Computed properties of LaY2B6 (R-3m)

This crystal was derived from YB2 (P6/mmm) by replacing 33.3% of the Y by La in an ordered pattern.

Method
The geometry is from PBEsol (VASP, 520 eV cutoff) under symmetry constraints. Values from the hybrid HSE06 (VASP), the machine-learned potential PET-OMat-S and r2SCAN (VASP) follow a separate relaxation.

Computing times, on virtual CPUs of a shared AMD EPYC server
Method | k-points | One run
PBEsol (VASP) | 7×7×7 | 3.4 min on 1 CPU
r2SCAN (VASP) | 7×7×7 | 6.9 min on 2 CPUs
r2SCAN-L (VASP) | 7×7×7 | 1.7 min on 12 CPUs
HSEsol (VASP) | 6×6×6 | 25 min on 16 CPUs
HSE06 (VASP) | 6×6×6 | 15 min on 16 CPUs
RPA@r2SCAN (VASP) | n/a | 57 min on 16 CPUs
PET-OMat-S | n/a | under 1 s on 1 CPU
One run is the wall time to compute the 9-atom cell from scratch, at fixed geometry with those k-points, plus any analysis of its bands, orbitals and charges, which differs between methods. HSEsol (VASP) takes its exact exchange from every second k-point along each axis. HSE06 (VASP) takes its exact exchange from every second k-point along each axis. The RPA's time for a cell covers about twenty starts of its program, on the primitive cell and several k-meshes, which count as one run.

HSE06 tends to make a metal's bands too wide and its moments too large, so a GGA is often nearer to measurement. The density of states is a broadened average over interpolated bands, and can be 20% or more from the value at the Fermi level itself.

Structure
The crystal is trigonal, R-3m (No. 166, hexagonal axes), with a = 5.711 Å, c = 11.907 Å. Its sites are B 18g (0, 0.3189, 1/2); La 3a (0, 0, 0); Y 6c (0, 0, 0.3263).

Stability
At 0 K, PBEsol finds no imaginary vibration at the zone centre. Its PBEsol energy of mixing from YB2 and LaB2 in the P6/mmm structure is +50 meV/atom. The RPA's numerical error is about 5 meV per atom in a crystal with a clear gap and 15 in one without, or at times three times that, so it doesn't resolve smaller differences. In RPA@r2SCAN (VASP), at the PBEsol geometry and so with some strain energy, this crystal's formation energy from the elements is −0.473 eV/atom, and its energy of mixing from YB2 and LaB2 in the P6/mmm structure is 38.6 meV/atom.

Properties
Property | Method and value
Formation energy (eV/atom) | PBEsol gives −0.460, HSE06 gives −0.455, PET-OMat-S gives −0.409, r2SCAN gives −0.468
Volume per atom (Å³) | PBEsol gives 12.46, HSE06 gives 12.71, PET-OMat-S gives 12.79, r2SCAN gives 12.92
Bulk modulus (GPa) | PBEsol gives 143, PET-OMat-S gives 133, r2SCAN gives 129
Density of states within 0.4 eV of E_F (states/eV per atom) | PBEsol gives 0.42, HSE06 gives 0.30, r2SCAN gives 0.37
Shear modulus (GPa) | PBEsol gives 109, PET-OMat-S gives 101, r2SCAN gives 77
Debye temperature from elasticity (K) | PBEsol gives 623, PET-OMat-S gives 602, r2SCAN gives 531

It has no band gap in PBEsol, and the states at the Fermi level are mainly Y d and B p. It has none in HSEsol or HSE06 either.